Crystal record: HfWO5 (C2)

The starting structure is that of Ta2O5 (C2/c), with Ta replaced by equal parts of Hf and W in one ordered arrangement.

Method
The geometry is from r2SCAN (VASP, 520 eV cutoff) under symmetry constraints. Single-point runs followed with the hybrid HSE06@PBE (GPAW). Values from PBEsol (VASP) follow a separate relaxation.

Computing times, on virtual CPUs of a shared AMD EPYC server
Method | k-points | One run
r2SCAN (VASP) | 5×5×5 | not given
PBEsol (VASP) | 5×5×5 | not given
SCAN (VASP) | 5×5×5 | not given
HSE06@PBE (GPAW) | 3×3×3 | 7.9 min on 4 CPUs
One run is the wall time to compute the 14-atom cell from scratch, at fixed geometry with those k-points, plus any analysis of its bands, orbitals and charges, which differs between methods.

Spin-orbit coupling is left out of the properties listed below, though the crystal holds W.

Structure
data_HfWO5
_symmetry_space_group_name_H-M 'C2'
_symmetry_Int_Tables_number 5
_cell_length_a 12.891
_cell_length_b 4.881
_cell_length_c 5.575
_cell_angle_alpha 90
_cell_angle_beta 103.36
_cell_angle_gamma 90
loop_
_atom_site_label
_atom_site_fract_x
_atom_site_fract_y
_atom_site_fract_z
O1 0 0.1024 0
O2 0 0.9055 0.5
O3 0.1103 0.539 0.215
O4 0.1097 0.4257 0.7375
O5 0.2937 0.4359 0.1077
O6 0.2038 0.0721 0.3552
Hf1 0.3579 0.2683 0.4714
W1 0.1388 0.2551 0.028

Hf has 6 O at 1.92 to 2.17 Å; W has 6 O at 1.78 to 2.13 Å.

Properties
Property | Method and value
Band gap (eV) | r2SCAN gives 2.84, HSE06@PBE gives 4.27, PBEsol gives 2.43
Formation energy (eV/atom) | r2SCAN gives −2.928, PBEsol gives −2.756
Volume per atom (Å³) | r2SCAN gives 12.19, PBEsol gives 12.16
Harmonic-mean electron mass (m_e) | r2SCAN gives 2.329, PBEsol gives 1.972

In r2SCAN the gap is nearly direct; the valence edge is mainly O p; the conduction edge is mainly W d.

Stability
At 0 K, the machine-learned potential MACE-MPA-0 finds no imaginary vibration at the zone centre.